Relaxed structures: SiC

One point defect at a time was put into SiC: C vacancy; Si vacancy; F interstitial. The perfect cell has 48 atoms. Its lattice was held, and the atoms relaxed.

A neutral F interstitial in SiC (P63mc), 48-atom cell, relaxed in PBEsol:
{"group": "R3", "cell": {"a": 10.655, "c": 15.143}, "sites": [["C", "9b", 0.0003, 0.3346, 0.3762], ["C", "9b", 0.0004, 0.8263, 0.038], ["C", "9b", 0.001, 0.8347, 0.3749], ["C", "9b", 0.0013, 0.1666, 0.5415], ["C", "9b", 0.0016, 0.6682, 0.2068], ["C", "9b", 0.16, 0.4927, 0.8787], ["C", "9b", 0.1662, 0.0008, 0.8743], ["C", "9b", 0.1668, 0.1655, 0.7079], ["F", "3a", 0, 0, 0.1217], ["Si", "9b", 0.0004, 0.663, 0.9975], ["Si", "9b", 0.0006, 0.8326, 0.8329], ["Si", "9b", 0.0006, 0.8359, 0.1654], ["Si", "9b", 0.0012, 0.1672, 0.6666], ["Si", "9b", 0.0019, 0.3339, 0.5008], ["Si", "9b", 0.1656, 0.498, 0.001], ["Si", "9b", 0.1665, 0.4994, 0.6657], ["Si", "9b", 0.1671, 0.6678, 0.1661]]}
